LiGaSi (P63/mmc)

LiGaSi was built from NaGaSi (P63/mmc) by replacing Na by Li.

The geometry is from HSE06 (VASP, 520 eV cutoff) under symmetry constraints. Values from r2SCAN (VASP) and the machine-learned potential PET-MAD-S 1.6 follow a separate relaxation.

Computing times, on virtual CPUs of a shared Intel Xeon server
Method | k-points | One run
HSE06 (VASP) | 6×6×3 | not given
r2SCAN (VASP) | 7×7×3 | not given
mBEEF (VASP) | 7×7×3 | not given
rSCAN (GPAW) | 7×7×3 | 65 s on 2 CPUs
PET-MAD-S 1.6 | n/a | under 1 s on 1 CPU
One run is the wall time to compute the 6-atom cell from scratch, at fixed geometry with those k-points, plus any analysis of its bands, orbitals and charges, which differs between methods. Semilocal runs correct the energies, forces and stresses of HSE06 (VASP) for a coarse k-mesh, and a single run's time leaves them out.

A machine-learned potential finds that this structure, once disturbed, distorts and gains at least 84 meV per atom.

The crystal is hexagonal (P63/mmc). Its primitive cell in JSON:
{"lattice_angstrom": [[4.0728, 0.0, 0.0], [-2.0364, 3.5272, 0.0], [0.0, 0.0, 7.8326]], "species": ["Li", "Li", "Si", "Si", "Ga", "Ga"], "fractional": [[0.0, 0.0, 0.0], [0.0, 0.0, 0.5], [0.3333, 0.6667, 0.75], [0.6667, 0.3333, 0.25], [0.3333, 0.6667, 0.25], [0.6667, 0.3333, 0.75]]}

At 0 K, PBEsol in the program Quantum ESPRESSO finds it unstable, with imaginary vibration at the zone centre (down to 164i cm⁻¹).

Property | HSE06 | r2SCAN | PET-MAD-S 1.6
Band gap (eV) | 0.40 | 0.26 | n/a
Formation energy (eV/atom) | −0.086 | −0.112 | −0.126
Volume per atom (Å³) | 18.75 | 18.75 | 18.92
Bulk modulus (GPa) | n/a | n/a | 45
Shear modulus (GPa) | n/a | n/a | 23
Debye temperature from elasticity (K) | n/a | n/a | 340

In HSE06 the conduction edge is mainly Ga p. PBEsol in the program Quantum ESPRESSO disagrees on the band gap, giving 0.00 eV. Local-orbital LDA in the program SIESTA has no result, as it relaxes the crystal to another structure.